Computed properties of Ac2HfN2S2 (I4/mmm)

The starting structure is a calculated one from the Alexandria database (agm004542555).

Method
Structure relaxed by HSE06 in the program VASP. Also run on that structure: r2SCAN+SOC (VASP). Relaxed separately: r2SCAN (VASP) and the machine-learned potential SevenNet-l3i5+D3(BJ).

Computing times, on virtual CPUs of a shared Intel Xeon server
Method | k-points | One run
HSE06 (VASP) | 4×4×4 | 10 min on 16 CPUs
r2SCAN (VASP) | 6×6×6 | 3.1 min on 1 CPU
r2SCAN+SOC (VASP) | 6×6×6 | 13 min on 4 CPUs
MN15-L (VASP) | 6×6×6 | 30 min on 1 CPU
DD-r2SCANH (VASP) | 3×3×3 | 4.9 min on 4 CPUs
SevenNet-l3i5+D3(BJ) | n/a | under 1 s on 1 CPU
One run is the wall time to compute the 7-atom cell from scratch, at fixed geometry with those k-points, plus any analysis of its bands, orbitals and charges, which differs between methods. One run of DD-r2SCANH (VASP) leaves out the run for its permittivity. Semilocal runs correct the energies, forces and stresses of HSE06 (VASP) for a coarse k-mesh, and a single run's time leaves them out.

The formation energy's elemental references include the S8 molecule. The HSE06 k-mesh is coarse, which can put its gap about 0.05 eV off.

Properties
Property | HSE06 | r2SCAN | r2SCAN+SOC | SevenNet-l3i5+D3(BJ)
Band gap (eV) | 1.98 | 1.39 | 1.21 | n/a
Formation energy (eV/atom) | −2.096 | −2.234 | n/a | −2.061
Volume per atom (Å³) | 19.93 | 20.15 | n/a | 19.28
Bulk modulus (GPa) | n/a | n/a | n/a | 138
Harmonic-mean electron mass (m_e) | 0.390 | 0.411 | 0.398 | n/a
Harmonic-mean hole mass (m_e) | 0.38 | 0.38 | 0.35 | n/a
Shear modulus (GPa) | n/a | n/a | n/a | 67

In HSE06 the gap is indirect; the valence edge is mainly N p; the conduction edge is mainly Ac d.

Stability
At 0 K, PBEsol in the program VASP finds no imaginary vibration at the zone centre, though SevenNet-l3i5+D3(BJ) finds it unstable, with imaginary vibration in a supercell of 28 atoms (down to 78i cm⁻¹).

Structure
The crystal is tetragonal (I4/mmm). Its primitive cell in fractional coordinates:
a, b, c = 4.296, 4.296, 8.149 Å; α, β, γ = 105.28°, 105.28°, 90°
N 0 0.5 0
N 0.5 0 0
S 0.8263 0.8263 0.6526
S 0.1737 0.1737 0.3474
Hf 0 0 0
Ac 0.6197 0.6197 0.2394
Ac 0.3803 0.3803 0.7606